Computed properties of Hf4Mo2CN5 (P-3m1)

Hf4Mo2CN5 was derived from Hf4Nb2CN5 (P-3m1; itself made from HfN by substitution) by replacing Nb by Mo.

How was it computed?
The geometry is from r2SCAN (VASP, 520 eV cutoff) under symmetry constraints. Values from the machine-learned potential PET-OMAD-S follow a separate relaxation.

Computing times, on virtual CPUs of a shared server
Method | k-points | One run
r2SCAN (VASP) | 11×11×2 | not given
r2SCAN (GPAW) | 11×11×2 | 5.3 min on 8 CPUs
TPSS (Quantum ESPRESSO) | 11×11×2 | not given
PET-OMAD-S | n/a | under 1 s on 1 CPU
One run is the wall time to compute the 12-atom cell from scratch, at fixed geometry with those k-points, plus any analysis of its bands, orbitals and charges, which differs between methods.

The formation energy's elemental references include diamond-cubic C. The density of states is a broadened average over interpolated bands, and can be 20% or more from the value at the Fermi level itself.

What does the calculation predict?
Property | Method and value
Formation energy (eV/atom) | r2SCAN gives −1.169, PET-OMAD-S gives −1.192
Volume per atom (Å³) | r2SCAN gives 11.14, PET-OMAD-S gives 10.91
Bulk modulus (GPa) | PET-OMAD-S gives 272
Density of states within 0.4 eV of E_F (states/eV per atom) | r2SCAN gives 0.37

It has no band gap in r2SCAN, and the states at the Fermi level are mainly Mo d and Hf d. All-electron RPBE in the program Elk has no result, as it failed a test of convergence.

What is known of its stability?
At 0 K, PET-OMAD-S finds no imaginary vibration in a supercell of 48 atoms.

Where are the atoms?
The crystal is trigonal (P-3m1). Its primitive cell in POSCAR format:
Hf4Mo2CN5
1.0
3.0581 0 0
-1.529 2.6484 0
0 0 16.5108
C N Mo Hf
1 5 2 4
Direct
0 0 0
0 0 0.8256
0 0 0.1744
0 0 0.3325
0 0 0.5
0 0 0.6675
0.3333 0.6667 0.2498
0.6667 0.3333 0.7502
0.6667 0.3333 0.0796
0.3333 0.6667 0.9204
0.6667 0.3333 0.4186
0.3333 0.6667 0.5814